Relaxed structures: NaMg4Sc

In NaMg4Sc, one Sc atom in 4 was replaced by Hf or Ta. All runs used one cell of 24 atoms, in which the atoms and the lattice relaxed.

Hf substituting for Sc in NaMg4Sc (F-43m), 1 in 4, relaxed in PBEsol (VASP):
{"group": "P-43m", "cell": {"a": 8.359}, "sites": [["Hf", "1b", 0.5, 0.5, 0.5], ["Mg", "4e", 0.1268, 0.1268, 0.8732], ["Mg", "12i", 0.1309, 0.3766, 0.6234], ["Na", "4e", 0.2503, 0.2503, 0.2503], ["Sc", "3d", 0, 0, 0.5]]}

Ta substituting for Sc in NaMg4Sc (F-43m), 1 in 4, relaxed in PBEsol (VASP):
{"group": "P-43m", "cell": {"a": 8.309}, "sites": [["Mg", "4e", 0.1277, 0.1277, 0.8723], ["Mg", "12i", 0.1356, 0.3791, 0.6209], ["Na", "4e", 0.252, 0.252, 0.252], ["Sc", "3d", 0, 0, 0.5], ["Ta", "1b", 0.5, 0.5, 0.5]]}
